Relaxed structures: InGaZnO4

In InGaZnO4, one Ga atom in 4 was replaced by B, Re or Ir. All runs used one cell of 28 atoms, in which the atoms and the lattice relaxed.

B substituting for Ga in InGaZnO4 (R3m), 1 in 4, relaxed in r2SCAN:
{"group": "R3m", "cell": {"a": 6.476, "c": 26.129}, "sites": [["B", "3a", 0, 0, 0.4146], ["Ga", "9b", 0.1673, 0.3346, 0.765], ["In", "3a", 0, 0, 0.2126], ["In", "9b", 0.0029, 0.5015, 0.2163], ["O", "3a", 0, 0, 0.0978], ["O", "3a", 0, 0, 0.3573], ["O", "3a", 0, 0, 0.5158], ["O", "3a", 0, 0, 0.9253], ["O", "9b", 0.0061, 0.503, 0.3575], ["O", "9b", 0.0108, 0.5054, 0.5047], ["O", "9b", 0.0144, 0.5072, 0.9251], ["O", "9b", 0.0634, 0.5317, 0.0961], ["Zn", "3a", 0, 0, 0.0004], ["Zn", "9b", 0.0012, 0.5006, 0.9989]]}

B substituting for Ga in InGaZnO4 (R3m), 1 in 4, relaxed in PBEsol:
{"group": "R3m", "cell": {"a": 6.478, "c": 26.136}, "sites": [["B", "3a", 0, 0, 0.0852], ["Ga", "9b", 0.0007, 0.5004, 0.0684], ["In", "3a", 0, 0, 0.2873], ["In", "9b", 0.1682, 0.3365, 0.6169], ["O", "3a", 0, 0, 0.1428], ["O", "3a", 0, 0, 0.4024], ["O", "3a", 0, 0, 0.5746], ["O", "3a", 0, 0, 0.9847], ["O", "9b", 0.1699, 0.3398, 0.4761], ["O", "9b", 0.1722, 0.3443, 0.3285], ["O", "9b", 0.1739, 0.3477, 0.9082], ["O", "9b", 0.1988, 0.3976, 0.7371], ["Zn", "3a", 0, 0, 0.4995], ["Zn", "9b", 0.1675, 0.3349, 0.8345]]}

B substituting for Ga in InGaZnO4 (R3m), 1 in 4, relaxed in r2SCAN+D3(BJ)-ATM:
{"group": "R3m", "cell": {"a": 6.462, "c": 26.088}, "sites": [["B", "3a", 0, 0, 0.4147], ["Ga", "9b", 0.1672, 0.3343, 0.765], ["In", "3a", 0, 0, 0.2125], ["In", "9b", 0.0029, 0.5014, 0.2163], ["O", "3a", 0, 0, 0.0978], ["O", "3a", 0, 0, 0.3573], ["O", "3a", 0, 0, 0.5156], ["O", "3a", 0, 0, 0.9254], ["O", "9b", 0.0062, 0.5031, 0.3575], ["O", "9b", 0.011, 0.5055, 0.5047], ["O", "9b", 0.0145, 0.5073, 0.9251], ["O", "9b", 0.0631, 0.5316, 0.0961], ["Zn", "3a", 0, 0, 0.0005], ["Zn", "9b", 0.0013, 0.5007, 0.9988]]}

Re substituting for Ga in InGaZnO4 (R3m), 1 in 4, spin-polarized, relaxed in r2SCAN:
28
Lattice="-3.3842 5.7374 0.0081 -3.3842 -5.7374 -0.0081 -3.3842 -1.9005 8.5907" pbc="T T T"
Zn -3.4 0.053 0.013
Zn -5.016 -2.87 0.058
Zn -1.783 -2.87 0.058
O -5.064 -2.845 2.017
O -6.784 0.003 1.965
O -3.4 0.012 1.993
O -5.12 2.892 2.025
In -5.109 -4.78 3.005
In -6.784 -1.887 3.041
In -5.074 0.957 3.013
In -3.4 -1.897 3.087
O -3.4 -3.898 4.085
O -5.092 -0.94 4.119
O -1.708 -0.94 4.119
O -3.4 1.958 4.083
O -5.268 -4.747 6.094
Ga -6.784 -3.703 6.058
O -6.784 -1.835 6.1
O -3.4 -1.835 6.112
Ga -8.502 -0.93 6.078
Ga -5.066 -0.93 6.078
O -4.915 0.99 6.102
Re -6.784 1.67 6.104
O -6.784 -3.763 8.084
O -8.484 -0.94 8.06
O -5.084 -0.94 8.06
O -6.784 1.827 8.13
Zn -3.4 -1.911 8.566

Re substituting for Ga in InGaZnO4 (R3m), 1 in 4, spin-polarized, relaxed in PBEsol:
28
Lattice="-3.3841 5.7403 0.0089 -3.3841 -5.7403 -0.0089 -3.3841 -1.9002 8.5927" pbc="T T T"
Zn -3.4 0.05 0.008
Zn -5.021 -2.873 0.059
Zn -1.778 -2.873 0.059
O -5.067 -2.846 2.015
O -6.784 0.004 1.968
O -3.4 0.013 1.986
O -5.117 2.894 2.023
In -5.11 -4.783 3.005
In -6.784 -1.888 3.045
In -5.073 0.957 3.013
In -3.4 -1.899 3.079
O -3.4 -3.896 4.096
O -5.087 -0.942 4.121
O -1.712 -0.942 4.121
O -3.4 1.955 4.087
O -5.248 -4.739 6.091
Ga -6.784 -3.705 6.061
O -3.4 -1.867 6.115
O -6.784 -1.834 6.108
Ga -8.498 -0.93 6.081
Ga -5.07 -0.93 6.081
O -4.935 1.001 6.1
Re -6.784 1.695 6.104
O -6.784 -3.771 8.084
O -8.487 -0.939 8.063
O -5.08 -0.939 8.063
O -6.784 1.836 8.123
Zn -3.4 -1.909 8.578

Re substituting for Ga in InGaZnO4 (R3m), 1 in 4, spin-polarized, relaxed in r2SCAN+D3(BJ)-ATM:
28
Lattice="-3.3785 5.7261 0.0081 -3.3785 -5.7261 -0.0081 -3.3785 -1.8968 8.571" pbc="T T T"
Zn -3.394 0.055 0.013
Zn -5.007 -2.864 0.057
Zn -1.781 -2.864 0.057
O -5.055 -2.839 2.011
O -6.772 0.004 1.959
O -3.394 0.012 1.988
O -5.111 2.887 2.019
In -5.101 -4.771 2.997
In -6.772 -1.883 3.031
In -5.066 0.955 3.005
In -3.394 -1.895 3.081
O -3.394 -3.889 4.074
O -5.083 -0.939 4.109
O -1.705 -0.939 4.109
O -3.394 1.955 4.074
Ga -6.772 -3.694 6.044
O -5.261 -4.739 6.081
O -6.772 -1.83 6.086
O -3.394 -1.832 6.098
Ga -8.488 -0.928 6.065
Ga -5.057 -0.928 6.065
O -4.905 0.987 6.089
Re -6.772 1.666 6.091
O -8.47 -0.939 8.043
O -5.075 -0.939 8.043
O -6.772 -3.754 8.067
O -6.772 1.823 8.116
Zn -3.394 -1.909 8.546

Ir substituting for Ga in InGaZnO4 (R3m), 1 in 4, spin-polarized, relaxed in r2SCAN:
{"group": "R3m", "cell": {"a": 6.688, "c": 25.763}, "sites": [["Ga", "9b", 0.0028, 0.5014, 0.5689], ["In", "3a", 0, 0, 0.7844], ["In", "9b", 0.0023, 0.5011, 0.7835], ["Ir", "3a", 0, 0, 0.5674], ["O", "3a", 0, 0, 0.077], ["O", "3a", 0, 0, 0.4894], ["O", "3a", 0, 0, 0.6477], ["O", "3a", 0, 0, 0.9025], ["O", "9b", 0.0009, 0.5005, 0.4927], ["O", "9b", 0.0034, 0.5017, 0.6458], ["O", "9b", 0.0196, 0.5098, 0.9045], ["O", "9b", 0.1668, 0.3337, 0.4102], ["Zn", "3a", 0, 0, 0.0003], ["Zn", "9b", 0.0024, 0.5012, 0]]}

Ir substituting for Ga in InGaZnO4 (R3m), 1 in 4, spin-polarized, relaxed in PBEsol:
{"group": "R3m", "cell": {"a": 6.692, "c": 25.734}, "sites": [["Ga", "9b", 0.0033, 0.5016, 0.0686], ["In", "3a", 0, 0, 0.284], ["In", "9b", 0.0015, 0.5007, 0.284], ["Ir", "3a", 0, 0, 0.0687], ["O", "3a", 0, 0, 0.1482], ["O", "3a", 0, 0, 0.4029], ["O", "3a", 0, 0, 0.577], ["O", "3a", 0, 0, 0.9903], ["O", "9b", 0.0003, 0.5001, 0.5768], ["O", "9b", 0.0019, 0.5009, 0.9926], ["O", "9b", 0.0024, 0.5012, 0.1456], ["O", "9b", 0.0162, 0.5081, 0.4036], ["Zn", "3a", 0, 0, 0.5003], ["Zn", "9b", 0.0034, 0.5017, 0.5003]]}

Ir substituting for Ga in InGaZnO4 (R3m), 1 in 4, spin-polarized, relaxed in r2SCAN+D3(BJ)-ATM:
{"group": "R3m", "cell": {"a": 6.676, "c": 25.708}, "sites": [["Ga", "9b", 0.1681, 0.3363, 0.7645], ["In", "3a", 0, 0, 0.2156], ["In", "9b", 0.1678, 0.3356, 0.5498], ["Ir", "3a", 0, 0, 0.4326], ["O", "3a", 0, 0, 0.0975], ["O", "3a", 0, 0, 0.3521], ["O", "3a", 0, 0, 0.5106], ["O", "3a", 0, 0, 0.9231], ["O", "9b", 0.0003, 0.5002, 0.9232], ["O", "9b", 0.1671, 0.3343, 0.8406], ["O", "9b", 0.1684, 0.3368, 0.6875], ["O", "9b", 0.1765, 0.353, 0.4288], ["Zn", "3a", 0, 0, 0.9997], ["Zn", "9b", 0.1679, 0.3358, 0.3333]]}
